Relaxed structures: Zr2TaC2N

Films of Zr2TaC2N with (11-20) faces were cut to different thicknesses. Each has the bulk's composition, and bare surfaces. The in-plane lattice was held at the bulk's, and all atoms relaxed.

Zr2TaC2N (P3m1), relaxed in r2SCAN:
{"group": "P3m1", "cell": {"a": 3.251, "c": 7.947}, "sites": [["C", "1b", "1/3", "2/3", 0.4933], ["C", "1c", "2/3", "1/3", 0.85], ["N", "1a", 0, 0, 0.1565], ["Ta", "1b", "1/3", "2/3", 0.9934], ["Zr", "1a", 0, 0, 0.6722], ["Zr", "1c", "2/3", "1/3", 0.3346]]}

Zr2TaC2N (P3m1), relaxed in r2SCAN+SOC:
{"group": "P3m1", "cell": {"a": 3.25, "c": 7.948}, "sites": [["C", "1b", "1/3", "2/3", 0.4933], ["C", "1c", "2/3", "1/3", 0.85], ["N", "1a", 0, 0, 0.1564], ["Ta", "1b", "1/3", "2/3", 0.9934], ["Zr", "1a", 0, 0, 0.6723], ["Zr", "1c", "2/3", "1/3", 0.3346]]}

The (11-20) surface of Zr2TaC2N (P3m1), 4.8 Å film, relaxed in r2SCAN:
18
Lattice="7.9477 0 0 0 5.6304 0 0 0 16.228" pbc="T T F"
C 1.072 1.065 6.489
C 4.04 2.775 6.469
Zr 5.368 0.898 6.582
N 6.761 4.597 6.629
Zr 2.647 4.666 6.566
Ta 7.887 2.867 6.78
Ta 0.105 0.067 8.114
N 6.612 1.822 8.114
Zr 2.663 1.891 8.114
Zr 5.26 3.72 8.114
C 1.313 3.816 8.114
C 4 5.624 8.114
Ta 7.887 2.867 9.448
Zr 5.368 0.898 9.646
N 6.761 4.597 9.599
C 1.072 1.065 9.739
Zr 2.647 4.666 9.662
C 4.04 2.775 9.759

The (11-20) surface of Zr2TaC2N (P3m1), 4.8 Å film, relaxed in PBEsol:
18
Lattice="7.8861 0 0 0 5.5895 0 0 0 16.228" pbc="T T F"
C 1.1 1.047 6.495
C 3.993 2.769 6.479
Zr 5.354 0.866 6.6
Zr 2.606 4.647 6.573
N 6.694 4.586 6.615
Ta 7.826 2.84 6.77
Ta 0.076 0.057 8.114
N 6.579 1.818 8.114
Zr 2.644 1.88 8.114
Zr 5.224 3.679 8.114
C 1.288 3.783 8.114
C 3.963 5.579 8.114
Ta 7.826 2.84 9.458
Zr 5.354 0.866 9.628
N 6.694 4.586 9.613
C 1.1 1.047 9.734
C 3.993 2.769 9.749
Zr 2.606 4.647 9.655

The (11-20) surface of Zr2TaC2N (P3m1), 4.8 Å film, relaxed in r2SCAN+SOC:
18
Lattice="7.9481 0 0 0 5.6291 0 0 0 16.228" pbc="T T F"
C 1.077 1.059 6.492
C 4.042 2.772 6.47
Zr 5.365 0.903 6.58
N 6.765 4.589 6.63
Zr 2.642 4.672 6.566
Ta 7.889 2.864 6.778
Ta 0.102 0.065 8.114
N 6.613 1.822 8.114
Zr 2.662 1.894 8.114
Zr 5.26 3.72 8.114
C 1.312 3.817 8.114
C 3.999 5.625 8.114
Ta 7.889 2.864 9.45
Zr 5.365 0.903 9.648
N 6.765 4.589 9.598
C 1.077 1.059 9.736
Zr 2.642 4.672 9.662
C 4.042 2.772 9.758

The (11-20) surface of Zr2TaC2N (P3m1), 6.5 Å film, relaxed in r2SCAN:
24
Lattice="7.9477 0 0 0 5.6304 0 0 0 17.8421" pbc="T T F"
C 1.087 1.061 6.512
C 4.035 2.804 6.476
Zr 5.33 0.988 6.575
Zr 2.658 4.636 6.555
N 6.77 4.576 6.667
Ta 7.906 2.812 6.845
Ta 0.061 0.004 7.943
C 3.994 0 7.972
Zr 2.645 1.887 8.047
Zr 5.268 3.748 8.046
N 6.654 1.852 8.094
C 1.278 3.785 8.078
N 6.654 4.667 9.748
Zr 5.268 0.933 9.796
C 1.278 0.969 9.764
Zr 2.645 4.702 9.795
Ta 0.061 2.82 9.899
C 3.994 2.815 9.87
Ta 7.906 5.627 10.997
N 6.77 1.76 11.175
Zr 2.658 1.821 11.287
Zr 5.33 3.803 11.267
C 1.087 3.876 11.33
C 4.035 5.619 11.366

The (11-20) surface of Zr2TaC2N (P3m1), 6.5 Å film, relaxed in PBEsol:
24
Lattice="7.8861 0 0 0 5.5895 0 0 0 17.8421" pbc="T T F"
C 1.093 1.05 6.526
C 4.003 2.78 6.489
Zr 5.306 0.954 6.599
Zr 2.626 4.614 6.574
N 6.711 4.553 6.651
Ta 7.842 2.803 6.848
Ta 0.044 0.014 7.977
C 3.955 5.584 7.993
N 6.601 1.838 8.111
Zr 2.627 1.875 8.051
Zr 5.235 3.712 8.06
C 1.275 3.761 8.096
C 1.275 0.967 9.746
N 6.601 4.632 9.732
Zr 5.235 0.917 9.782
C 3.955 2.789 9.849
Zr 2.627 4.67 9.791
Ta 0.044 2.808 9.865
Ta 7.842 0.008 10.994
N 6.711 1.758 11.191
Zr 5.306 3.749 11.243
Zr 2.626 1.819 11.268
C 1.093 3.844 11.316
C 4.003 5.575 11.353

The (11-20) surface of Zr2TaC2N (P3m1), 6.5 Å film, relaxed in r2SCAN+SOC:
24
Lattice="7.9481 0 0 0 5.6291 0 0 0 17.8421" pbc="T T F"
C 1.087 1.06 6.514
C 4.036 2.803 6.476
Zr 5.331 0.987 6.575
Zr 2.657 4.636 6.555
N 6.771 4.575 6.669
Ta 7.907 2.813 6.844
Ta 0.062 0.005 7.945
C 3.994 0 7.972
Zr 2.645 1.887 8.047
Zr 5.268 3.747 8.047
N 6.653 1.85 8.093
C 1.278 3.784 8.079
N 6.653 4.665 9.749
Zr 5.268 0.933 9.796
C 1.278 0.97 9.763
Zr 2.645 4.701 9.795
Ta 0.062 2.819 9.897
C 3.994 2.814 9.87
Ta 7.907 5.627 10.998
N 6.771 1.76 11.173
Zr 2.657 1.821 11.287
Zr 5.331 3.801 11.267
C 1.087 3.874 11.328
C 4.036 5.618 11.366

The (11-20) surface of Zr2TaC2N (P3m1), 8.1 Å film, relaxed in r2SCAN:
30
Lattice="7.9477 0 0 0 5.6304 0 0 0 19.4561" pbc="T T F"
C 1.079 1.04 6.522
C 4.033 2.807 6.476
Zr 5.371 0.968 6.578
Zr 2.644 4.648 6.551
N 6.753 4.593 6.677
Ta 7.891 2.832 6.821
Ta 0.075 0.023 8.01
C 4 0 7.992
Zr 2.66 1.886 8.034
N 6.669 1.865 8.117
Zr 5.26 3.749 8.059
C 1.263 3.775 8.072
Zr 5.309 0.911 9.728
C 1.217 0.952 9.728
Ta 0.026 2.787 9.728
C 3.995 2.79 9.728
Zr 2.609 4.713 9.728
N 6.691 4.671 9.728
N 6.669 1.865 11.339
Ta 0.075 0.023 11.446
Zr 2.66 1.886 11.422
Zr 5.26 3.749 11.397
C 1.263 3.775 11.384
C 4 0 11.464
Ta 7.891 2.832 12.635
N 6.753 4.593 12.78
C 1.079 1.04 12.934
Zr 5.371 0.968 12.878
Zr 2.644 4.648 12.905
C 4.033 2.807 12.98

The (11-20) surface of Zr2TaC2N (P3m1), 8.1 Å film, relaxed in PBEsol:
30
Lattice="7.8861 0 0 0 5.5895 0 0 0 19.4561" pbc="T T F"
C 1.087 1.032 6.536
C 3.998 2.785 6.496
Zr 5.339 0.936 6.609
Zr 2.614 4.622 6.573
N 6.693 4.57 6.672
Ta 7.832 2.821 6.831
Ta 0.063 0.03 8.039
Zr 2.638 1.872 8.047
C 3.964 5.585 8.014
N 6.616 1.851 8.127
C 1.256 3.749 8.094
Zr 5.224 3.711 8.073
C 1.22 0.946 9.728
Zr 5.274 0.9 9.728
Ta 0.014 2.777 9.728
C 3.957 2.77 9.728
N 6.642 4.64 9.728
Zr 2.594 4.678 9.728
N 6.616 1.851 11.33
Ta 0.063 0.03 11.417
Zr 2.638 1.872 11.409
C 1.256 3.749 11.362
Zr 5.224 3.711 11.383
C 3.964 5.585 11.442
Ta 7.832 2.821 12.625
Zr 5.339 0.936 12.847
N 6.693 4.57 12.784
C 1.087 1.032 12.92
Zr 2.614 4.622 12.883
C 3.998 2.785 12.96

The (11-20) surface of Zr2TaC2N (P3m1), 8.1 Å film, relaxed in r2SCAN+SOC:
30
Lattice="7.9481 0 0 0 5.6291 0 0 0 19.4561" pbc="T T F"
C 1.079 1.039 6.523
C 4.034 2.805 6.476
Zr 5.369 0.969 6.576
Zr 2.643 4.648 6.551
N 6.756 4.59 6.679
Ta 7.892 2.831 6.821
Ta 0.076 0.023 8.01
C 4 0.001 7.991
Zr 2.659 1.886 8.034
N 6.668 1.863 8.116
Zr 5.26 3.749 8.059
C 1.264 3.775 8.072
Zr 5.309 0.912 9.728
C 1.214 0.951 9.728
Ta 0.027 2.789 9.728
C 3.995 2.79 9.728
Zr 2.61 4.712 9.728
N 6.691 4.669 9.728
N 6.668 1.863 11.34
Ta 0.076 0.023 11.446
Zr 2.659 1.886 11.422
Zr 5.26 3.749 11.397
C 1.264 3.775 11.384
C 4 0.001 11.465
Ta 7.892 2.831 12.635
N 6.756 4.59 12.777
C 1.079 1.039 12.933
Zr 5.369 0.969 12.88
Zr 2.643 4.648 12.905
C 4.034 2.805 12.98

The (11-20) surface of Zr2TaC2N (P3m1), 9.7 Å film, relaxed in r2SCAN:
36
Lattice="7.9477 0 0 0 5.6304 0 0 0 21.0701" pbc="T T F"
C 1.088 1.036 6.503
C 4.042 2.807 6.47
Zr 2.633 4.646 6.518
Zr 5.384 0.978 6.551
N 6.754 4.599 6.685
Ta 7.886 2.83 6.799
Ta 0.087 0.033 7.983
C 4.002 0.002 7.968
Zr 2.658 1.883 8.011
Zr 5.255 3.753 8.035
N 6.654 1.843 8.128
C 1.272 3.785 8.078
C 1.197 0.949 9.719
Zr 5.294 0.927 9.728
Ta 0.041 2.804 9.698
C 4.004 2.797 9.726
Zr 2.604 4.696 9.713
N 6.701 4.675 9.763
N 6.701 1.86 11.307
Zr 5.294 3.742 11.342
C 4.004 5.612 11.344
Zr 2.604 1.881 11.357
C 1.197 3.765 11.351
Ta 0.041 5.619 11.372
N 6.654 4.658 12.942
Zr 5.255 0.938 13.035
C 1.272 0.97 12.993
Ta 0.087 2.848 13.087
C 4.002 2.818 13.103
Zr 2.658 4.699 13.059
Ta 7.886 0.015 14.271
N 6.754 1.783 14.385
Zr 5.384 3.793 14.519
Zr 2.633 1.831 14.552
C 1.088 3.851 14.567
C 4.042 5.623 14.6

The (11-20) surface of Zr2TaC2N (P3m1), 9.7 Å film, relaxed in PBEsol:
36
Lattice="7.8861 0 0 0 5.5895 0 0 0 21.0701" pbc="T T F"
C 1.088 1.027 6.527
C 4.005 2.785 6.497
Zr 5.347 0.955 6.59
Zr 2.607 4.617 6.551
N 6.697 4.569 6.679
Ta 7.828 2.814 6.808
Ta 0.068 0.031 8.028
Zr 2.634 1.87 8.04
C 3.965 5.588 7.995
N 6.604 1.837 8.143
Zr 5.224 3.719 8.065
C 1.264 3.755 8.1
C 1.201 0.942 9.722
Zr 5.262 0.915 9.732
Ta 0.029 2.788 9.71
C 3.969 2.779 9.73
Zr 2.588 4.664 9.723
N 6.652 4.65 9.753
Zr 2.588 1.869 11.347
N 6.652 1.855 11.317
C 1.201 3.737 11.348
Zr 5.262 3.71 11.339
C 3.969 5.574 11.34
Ta 0.029 5.583 11.36
N 6.604 4.632 12.927
Zr 5.224 0.925 13.005
C 1.264 0.961 12.97
Ta 0.068 2.826 13.042
Zr 2.634 4.665 13.03
C 3.965 2.793 13.075
Ta 7.828 0.019 14.262
N 6.697 1.774 14.391
Zr 2.607 1.822 14.519
Zr 5.347 3.749 14.48
C 1.088 3.822 14.543
C 4.005 5.58 14.573

The (11-20) surface of Zr2TaC2N (P3m1), 9.7 Å film, relaxed in r2SCAN+SOC:
36
Lattice="7.9481 0 0 0 5.6291 0 0 0 21.0701" pbc="T T F"
C 1.087 1.035 6.504
C 4.042 2.806 6.469
Zr 2.631 4.644 6.519
Zr 5.384 0.979 6.552
N 6.757 4.597 6.685
Ta 7.887 2.83 6.799
Ta 0.086 0.032 7.985
C 4.002 0.002 7.966
Zr 2.658 1.883 8.012
Zr 5.256 3.752 8.035
N 6.654 1.843 8.129
C 1.271 3.785 8.079
C 1.196 0.949 9.719
Zr 5.294 0.926 9.728
Ta 0.042 2.805 9.699
C 4.004 2.797 9.726
Zr 2.604 4.695 9.713
N 6.702 4.673 9.763
N 6.702 1.859 11.307
Zr 5.294 3.741 11.342
C 4.004 5.611 11.344
Zr 2.604 1.881 11.357
C 1.196 3.763 11.351
Ta 0.042 5.619 11.371
N 6.654 4.658 12.941
Zr 5.256 0.938 13.035
C 1.271 0.97 12.992
Ta 0.086 2.847 13.085
C 4.002 2.817 13.104
Zr 2.658 4.697 13.058
Ta 7.887 0.015 14.271
N 6.757 1.782 14.385
Zr 5.384 3.793 14.518
Zr 2.631 1.83 14.551
C 1.087 3.85 14.566
C 4.042 5.621 14.601
